Relaxed structures: GeSiN2O

Films of GeSiN2O with (001) faces were cut to different thicknesses. Each has the bulk's composition, and bare surfaces. Indices refer to the conventional cell of the ordered crystal (P21). The in-plane lattice was held at the bulk's, and all atoms relaxed.

The (001) surface of GeSiN2O (P21), 19.3 Å film, relaxed in PBEsol (Quantum ESPRESSO):
40
Lattice="5.3721 0 0 0 4.9881 0 0 0 30.6135" pbc="T T F"
N 4.141 0.697 6.52
Ge 3.78 4.062 6.943
O 2.174 3.387 7.01
N 5.019 3.033 7.733
Si 4.784 1.322 7.955
Si 1.109 3.838 8.202
N 0.921 0.547 8.449
O 3.773 1.069 9.251
Ge 2.075 1.355 9.646
N 1.682 3.144 9.674
N 1.815 0.648 11.315
Ge 1.441 3.855 11.349
O 5.155 3.498 11.836
N 2.599 3.043 12.52
Si 2.371 1.351 12.798
Si 4.065 3.845 13.003
N 3.837 0.549 13.281
O 1.281 1.006 13.964
Ge 4.994 1.358 14.455
N 4.613 3.14 14.487
N 4.773 0.646 16.126
Ge 4.391 3.852 16.158
O 2.733 3.5 16.649
N 0.177 3.043 17.333
Si 5.321 1.351 17.61
Si 1.642 3.845 17.816
N 1.414 0.549 18.093
O 4.23 1.004 18.777
Ge 2.573 1.361 19.265
N 2.198 3.143 19.298
N 2.332 0.65 20.939
Ge 1.939 3.849 20.968
O 0.241 3.563 21.363
N 3.092 3.041 22.164
Si 2.905 1.344 22.411
Si 4.601 3.816 22.658
N 4.367 0.539 22.881
O 1.84 0.893 23.603
Ge 0.234 1.568 23.671
N 5.244 3.191 24.094
